Relaxed structures: Rh5Cu2

A uniaxial stress strained Rh5Cu2 along [001]. Positive strain is tensile. Indices refer to the conventional cell of the ordered crystal (Immm). On the cubic axes of the simpler crystal in which Rh and Cu aren't told apart, [001] is of the type <110>. The atoms and the rest of the lattice relaxed, so that the only stress is the imposed one.

Rh5Cu2 (Immm), relaxed in HSE06:
{"group": "Immm", "cell": {"a": 2.676, "b": 3.72, "c": 18.472}, "sites": [["Cu", "4i", 0, 0, 0.3573], ["Rh", "2c", 0, 0, 0.5], ["Rh", "4i", 0, 0, 0.0715], ["Rh", "4i", 0, 0, 0.2158]]}

Rh5Cu2 (Immm), relaxed in HSE12s:
{"group": "Immm", "cell": {"a": 2.671, "b": 3.718, "c": 18.432}, "sites": [["Cu", "4i", 0, 0, 0.3575], ["Rh", "2c", 0, 0, 0.5], ["Rh", "4i", 0, 0, 0.0714], ["Rh", "4i", 0, 0, 0.2161]]}

Rh5Cu2 (Immm), -2.4% uniaxial strain along [001], relaxed in r2SCAN:
{"group": "Immm", "cell": {"a": 2.689, "b": 3.779, "c": 18.021}, "sites": [["Cu", "4i", 0, 0, 0.3569], ["Rh", "2c", 0, 0, 0.5], ["Rh", "4i", 0, 0, 0.0728], ["Rh", "4i", 0, 0, 0.2148]]}

Rh5Cu2 (Immm), -2.4% uniaxial strain along [001], relaxed in PBEsol:
{"group": "Immm", "cell": {"a": 2.674, "b": 3.76, "c": 17.931}, "sites": [["Cu", "4i", 0, 0, 0.3569], ["Rh", "2c", 0, 0, 0.5], ["Rh", "4i", 0, 0, 0.0728], ["Rh", "4i", 0, 0, 0.2149]]}

Rh5Cu2 (Immm), -2.4% uniaxial strain along [001], relaxed in HSE06:
{"group": "Immm", "cell": {"a": 2.679, "b": 3.772, "c": 18.033}, "sites": [["Cu", "4i", 0, 0, 0.3573], ["Rh", "2c", 0, 0, 0.5], ["Rh", "4i", 0, 0, 0.072], ["Rh", "4i", 0, 0, 0.2157]]}

Rh5Cu2 (Immm), -2.4% uniaxial strain along [001], relaxed in HSE12s:
{"group": "Immm", "cell": {"a": 2.675, "b": 3.768, "c": 17.99}, "sites": [["Cu", "4i", 0, 0, 0.3575], ["Rh", "2c", 0, 0, 0.5], ["Rh", "4i", 0, 0, 0.072], ["Rh", "4i", 0, 0, 0.216]]}

Rh5Cu2 (Immm), -1.2% uniaxial strain along [001], relaxed in r2SCAN:
{"group": "Immm", "cell": {"a": 2.686, "b": 3.753, "c": 18.242}, "sites": [["Cu", "4i", 0, 0, 0.3568], ["Rh", "2c", 0, 0, 0.5], ["Rh", "4i", 0, 0, 0.0727], ["Rh", "4i", 0, 0, 0.2147]]}

Rh5Cu2 (Immm), -1.2% uniaxial strain along [001], relaxed in PBEsol:
{"group": "Immm", "cell": {"a": 2.672, "b": 3.734, "c": 18.152}, "sites": [["Cu", "4i", 0, 0, 0.3569], ["Rh", "2c", 0, 0, 0.5], ["Rh", "4i", 0, 0, 0.0727], ["Rh", "4i", 0, 0, 0.2147]]}

Rh5Cu2 (Immm), -1.2% uniaxial strain along [001], relaxed in HSE06:
{"group": "Immm", "cell": {"a": 2.678, "b": 3.745, "c": 18.255}, "sites": [["Cu", "4i", 0, 0, 0.3573], ["Rh", "2c", 0, 0, 0.5], ["Rh", "4i", 0, 0, 0.0717], ["Rh", "4i", 0, 0, 0.2158]]}

Rh5Cu2 (Immm), -1.2% uniaxial strain along [001], relaxed in HSE12s:
{"group": "Immm", "cell": {"a": 2.673, "b": 3.743, "c": 18.211}, "sites": [["Cu", "4i", 0, 0, 0.3575], ["Rh", "2c", 0, 0, 0.5], ["Rh", "4i", 0, 0, 0.0717], ["Rh", "4i", 0, 0, 0.2161]]}

Rh5Cu2 (Immm), +1.2% uniaxial strain along [001], relaxed in r2SCAN:
{"group": "Immm", "cell": {"a": 2.684, "b": 3.699, "c": 18.685}, "sites": [["Cu", "4i", 0, 0, 0.3568], ["Rh", "2c", 0, 0, 0.5], ["Rh", "4i", 0, 0, 0.0724], ["Rh", "4i", 0, 0, 0.2144]]}

Rh5Cu2 (Immm), +1.2% uniaxial strain along [001], relaxed in PBEsol:
{"group": "Immm", "cell": {"a": 2.669, "b": 3.682, "c": 18.593}, "sites": [["Cu", "4i", 0, 0, 0.3568], ["Rh", "2c", 0, 0, 0.5], ["Rh", "4i", 0, 0, 0.0724], ["Rh", "4i", 0, 0, 0.2145]]}

Rh5Cu2 (Immm), +1.2% uniaxial strain along [001], relaxed in HSE06:
{"group": "Immm", "cell": {"a": 2.675, "b": 3.694, "c": 18.698}, "sites": [["Cu", "4i", 0, 0, 0.3573], ["Rh", "2c", 0, 0, 0.5], ["Rh", "4i", 0, 0, 0.0712], ["Rh", "4i", 0, 0, 0.2158]]}

Rh5Cu2 (Immm), +1.2% uniaxial strain along [001], relaxed in HSE12s:
{"group": "Immm", "cell": {"a": 2.67, "b": 3.694, "c": 18.654}, "sites": [["Cu", "4i", 0, 0, 0.3575], ["Rh", "2c", 0, 0, 0.5], ["Rh", "4i", 0, 0, 0.0711], ["Rh", "4i", 0, 0, 0.2162]]}

Rh5Cu2 (Immm), +2.4% uniaxial strain along [001], relaxed in r2SCAN:
{"group": "Immm", "cell": {"a": 2.682, "b": 3.672, "c": 18.907}, "sites": [["Cu", "4i", 0, 0, 0.3568], ["Rh", "2c", 0, 0, 0.5], ["Rh", "4i", 0, 0, 0.0723], ["Rh", "4i", 0, 0, 0.2143]]}

Rh5Cu2 (Immm), +2.4% uniaxial strain along [001], relaxed in PBEsol:
{"group": "Immm", "cell": {"a": 2.667, "b": 3.655, "c": 18.813}, "sites": [["Cu", "4i", 0, 0, 0.3568], ["Rh", "2c", 0, 0, 0.5], ["Rh", "4i", 0, 0, 0.0723], ["Rh", "4i", 0, 0, 0.2143]]}

Rh5Cu2 (Immm), +2.4% uniaxial strain along [001], relaxed in HSE06:
{"group": "Immm", "cell": {"a": 2.674, "b": 3.669, "c": 18.92}, "sites": [["Cu", "4i", 0, 0, 0.3573], ["Rh", "2c", 0, 0, 0.5], ["Rh", "4i", 0, 0, 0.071], ["Rh", "4i", 0, 0, 0.2158]]}

Rh5Cu2 (Immm), +2.4% uniaxial strain along [001], relaxed in HSE12s:
{"group": "Immm", "cell": {"a": 2.668, "b": 3.668, "c": 18.875}, "sites": [["Cu", "4i", 0, 0, 0.3575], ["Rh", "2c", 0, 0, 0.5], ["Rh", "4i", 0, 0, 0.0708], ["Rh", "4i", 0, 0, 0.2162]]}

Rh5Cu2 (Immm), +2.4% uniaxial strain along [001], other dimensions held, relaxed in r2SCAN:
{"group": "Immm", "cell": {"a": 2.685, "b": 3.726, "c": 18.907}, "sites": [["Cu", "4i", 0, 0, 0.3568], ["Rh", "2c", 0, 0, 0.5], ["Rh", "4i", 0, 0, 0.0721], ["Rh", "4i", 0, 0, 0.2146]]}

Rh5Cu2 (Immm), +2.4% uniaxial strain along [001], other dimensions held, relaxed in PBEsol:
{"group": "Immm", "cell": {"a": 2.67, "b": 3.708, "c": 18.813}, "sites": [["Cu", "4i", 0, 0, 0.3568], ["Rh", "2c", 0, 0, 0.5], ["Rh", "4i", 0, 0, 0.0721], ["Rh", "4i", 0, 0, 0.2146]]}

Rh5Cu2 (Immm), +2.4% uniaxial strain along [001], other dimensions held, relaxed in HSE06:
{"group": "Immm", "cell": {"a": 2.676, "b": 3.72, "c": 18.92}, "sites": [["Cu", "4i", 0, 0, 0.3574], ["Rh", "2c", 0, 0, 0.5], ["Rh", "4i", 0, 0, 0.0708], ["Rh", "4i", 0, 0, 0.2161]]}

Rh5Cu2 (Immm), +2.4% uniaxial strain along [001], other dimensions held, relaxed in HSE12s:
{"group": "Immm", "cell": {"a": 2.671, "b": 3.718, "c": 18.875}, "sites": [["Cu", "4i", 0, 0, 0.3576], ["Rh", "2c", 0, 0, 0.5], ["Rh", "4i", 0, 0, 0.0706], ["Rh", "4i", 0, 0, 0.2166]]}
